Trigonal In2Ga5PBi6 from first principles

This crystal was built from In2Ga5PAs6 (R3m; itself made from GaAs by substitution) by replacing As by Bi.

Method
Structure relaxed by r2SCAN in the program VASP. Relaxed separately: PBEsol (VASP) and the machine-learned potential PET-OMAD-S.

Computing times, on virtual CPUs of a shared Intel Xeon server
Method | k-points | One run
r2SCAN (VASP) | 8×8×8 | 6.7 min on 16 CPUs
PBEsol (VASP) | 8×8×8 | 3.2 min on 16 CPUs
PET-OMAD-S | n/a | under 1 s on 1 CPU
One run is the wall time to compute the 14-atom cell from scratch, at fixed geometry with those k-points, plus any analysis of its bands, orbitals and charges, which differs between methods.

The formation energy's elemental references include orthorhombic P. The density of states is a broadened average over interpolated bands, and can be 20% or more from the value at the Fermi level itself.

Structure
Trigonal, R3m (No. 160, hexagonal axes), with a = 4.484 Å, c = 77.364 Å
P 3a (0, 0, 0.4632)
Ga 3a (0, 0, 0.0045), 3a (0, 0, 0.7186), 3a (0, 0, 0.4327), 3a (0, 0, 0.1371), 3a (0, 0, 0.8512)
Bi 3a (0, 0, 0.0399), 3a (0, 0, 0.7539), 3a (0, 0, 0.1729), 3a (0, 0, 0.8868), 3a (0, 0, 0.6062), 3a (0, 0, 0.3259)
In 3a (0, 0, 0.5688), 3a (0, 0, 0.2883)

Properties
Method | Formation energy (eV/atom) | Volume per atom (Å³) | Bulk modulus (GPa) | Density of states within 0.4 eV of E_F (states/eV per atom)
r2SCAN | −0.021 | 32.08 | n/a | 0.12
PBEsol | 0.068 | 31.66 | n/a | 0.16
PET-OMAD-S | 0.065 | 31.58 | 40 | n/a

It has no band gap in r2SCAN.

Stability
At 0 K, PET-OMAD-S finds a vibration that is very soft or unstable.